Relaxed structures: Ta3V2Ni

In Ta3V2Ni, every V atom was replaced by Mn, Nb or W. Each began in the structure of Ta3V2Ni, and the atoms and the lattice relaxed within its symmetry.

Ta3Mn2Ni (Cmmm), relaxed in PBEsol (VASP):
{"group": "Cmmm", "cell": {"a": 4.295, "b": 12.843, "c": 3.031}, "sites": [["Mn", "4j", 0, 0.166, 0.5], ["Ni", "2c", 0, 0.5, 0.5], ["Ta", "2a", 0, 0, 0], ["Ta", "4i", 0, 0.3321, 0]]}

Ta3Nb2Ni (Cmmm), relaxed in PBEsol (VASP):
{"group": "Cmmm", "cell": {"a": 4.528, "b": 13.213, "c": 3.284}, "sites": [["Nb", "4j", 0, 0.1631, 0.5], ["Ni", "2c", 0, 0.5, 0.5], ["Ta", "2a", 0, 0, 0], ["Ta", "4i", 0, 0.3376, 0]]}

Ta3W2Ni (Cmmm), relaxed in PBEsol (VASP):
{"group": "Cmmm", "cell": {"a": 4.449, "b": 13.266, "c": 3.221}, "sites": [["Ni", "2c", 0, 0.5, 0.5], ["Ta", "2a", 0, 0, 0], ["Ta", "4i", 0, 0.3346, 0], ["W", "4j", 0, 0.1634, 0.5]]}

Ta3Nb2Ni (Cmmm), held on the lattice of Ta3V2Ni, relaxed in r2SCAN (VASP):
{"group": "Cmmm", "cell": {"a": 4.51, "b": 12.82, "c": 3.155}, "sites": [["Nb", "4j", 0, 0.1637, 0.5], ["Ni", "2c", 0, 0.5, 0.5], ["Ta", "2a", 0, 0, 0], ["Ta", "4i", 0, 0.3379, 0]]}

Ta3Nb2Ni (Cmmm), held on the lattice of Ta3V2Ni, relaxed in PBEsol (VASP):
{"group": "Cmmm", "cell": {"a": 4.43, "b": 12.789, "c": 3.146}, "sites": [["Nb", "4j", 0, 0.1636, 0.5], ["Ni", "2c", 0, 0.5, 0.5], ["Ta", "2a", 0, 0, 0], ["Ta", "4i", 0, 0.3377, 0]]}
